Relaxed structures: Pd2GeSi

Shear strain was applied to Pd2GeSi between [001] and [010]. The strain is the decrease of the right angle between them, in hundredths of a radian. Indices refer to the conventional cell of the ordered crystal (Pmc21). Only the atoms relaxed in the strained cells.

Pd2GeSi (Pmc21), +0.75% shear strain between [001] and [010], relaxed in PBE:
{"group": "Pm", "cell": {"a": 5.763, "b": 3.499, "c": 6.277, "beta": 90.43}, "sites": [["Ge", "1a", 0.3205, 0, 0.3245], ["Ge", "1a", 0.8198, 0, 0.6751], ["Pd", "1a", 0.495, 0, 0.9443], ["Pd", "1a", 0.9951, 0, 0.0554], ["Pd", "1b", 0.4997, 0.5, 0.5647], ["Pd", "1b", 0.9998, 0.5, 0.436], ["Si", "1b", 0.1851, 0.5, 0.8256], ["Si", "1b", 0.6849, 0.5, 0.1743]]}

Pd2GeSi (Pmc21), +1.5% shear strain between [001] and [010], relaxed in PBE:
{"group": "Pm", "cell": {"a": 5.763, "b": 3.499, "c": 6.277, "beta": 90.86}, "sites": [["Ge", "1a", 0.3209, 0, 0.3243], ["Ge", "1a", 0.8195, 0, 0.6749], ["Pd", "1a", 0.4949, 0, 0.9442], ["Pd", "1a", 0.9951, 0, 0.0553], ["Pd", "1b", 0.4996, 0.5, 0.5652], ["Pd", "1b", 0.9999, 0.5, 0.4364], ["Si", "1b", 0.1851, 0.5, 0.8256], ["Si", "1b", 0.6848, 0.5, 0.1742]]}

Pd2GeSi (Pmc21), +2.25% shear strain between [001] and [010], relaxed in PBE:
{"group": "Pm", "cell": {"a": 5.763, "b": 3.499, "c": 6.277, "beta": 91.29}, "sites": [["Ge", "1a", 0.3213, 0, 0.3242], ["Ge", "1a", 0.8193, 0, 0.6746], ["Pd", "1a", 0.4948, 0, 0.9441], ["Pd", "1a", 0.9951, 0, 0.0552], ["Pd", "1b", 0.4996, 0.5, 0.5656], ["Pd", "1b", 0, 0.5, 0.4367], ["Si", "1b", 0.1852, 0.5, 0.8256], ["Si", "1b", 0.6847, 0.5, 0.174]]}
